Crystal record: Sc3Rh2 (P-3m1)

Sc3Rh2 was derived from Sc3Pt2 (P-3m1) by replacing Pt by Rh.

r2SCAN: meta-GGA DFT (our DFT code), gave the structure
PBEsol: plane-wave DFT (our DFT code), relaxed for itself

Computing times, on virtual CPUs of a shared AMD EPYC server
Method | k-points | One run
r2SCAN (our DFT code) | 10×10×7 | 36 s on 1 CPU
PBEsol (our DFT code) | 10×10×7 | 25 s on 1 CPU
SCAN (VASP) | 10×10×7 | not given
mBEEF (VASP) | 10×10×7 | not given
HSE06 (our DFT code) | 8×8×6 | 47 s on 4 CPUs
PBEsol+DMFT (w2dynamics) | 12×12×8 | not given
One run is the wall time to compute the 5-atom cell from scratch, at fixed geometry with those k-points, plus any analysis of its bands, orbitals and charges, which differs between methods. DMFT's k-points and times are for primitive cells, which can have fewer atoms, and one run covers its bands and all the iterations of its loop.

The plasma energy is the unscreened one, from the bands' slopes on the Fermi surface, which was sampled on a fine grid of its own, and not on the k-mesh. It is not the plasmon's energy, which is shifted by transitions between bands. Among metals that have been measured, Drude fits to optical data mostly come within 10% of such values for simple and noble metals. They are up to about 40% lower for transition metals and their compounds, and lower still for strongly correlated ones. The mean over directions is a root mean square. The product ρλ of resistivity and mean free path follows from the Fermi surface alone, which was sampled on a fine grid of its own, and not on the k-mesh. It assumes one mean free path λ for all electrons, and gives neither ρ nor λ by itself. The smaller it is, the less resistivity a thin film's or wire's surfaces add. As a guide to real films it is rough: among metals that have been measured, fits to resistivity against thickness match it for some, and are larger for most, at times tenfold. The mean over directions is a harmonic one, and can be far from the value in any one direction: here the values in the basal plane and along c differ by a factor of up to 2.0.

{"space_group": "P-3m1 (No. 164)", "abc_angstrom": [4.457, 4.457, 5.662], "angles": [90, 90, 120], "sites": [["Sc", "1a", 0, 0, 0], ["Sc", "2d", 0.3333, 0.6667, 0.3381], ["Rh", "2d", 0.6667, 0.3333, 0.1631]]}

At 0 K, PBEsol finds an imaginary vibration in a supercell of 90 atoms, which may only come from too few k-points.

Method | Formation energy (eV/atom) | Volume per atom (Å³) | Drude plasma energy (mean over directions), in eV | Resistivity times mean free path, ρλ (mean over directions), in 10⁻¹⁶ Ω m²
r2SCAN | −0.827 | 19.48 | 3.78 | 15.0
PBEsol | −0.739 | 19.00 | 3.83 | 13.9

It has no band gap in r2SCAN, and the states at the Fermi level are mainly Sc d. It has none in HSE06 either. Dynamical mean-field theory (PBEsol+DMFT in w2dynamics; U = 4.5 eV and J = 0.67 eV on Rh d) describes the paramagnet at 600 K. Such results depend on U and J. The paramagnet is a Fermi liquid. It has a mass enhancement of 1.0 and no large unscreened d moment.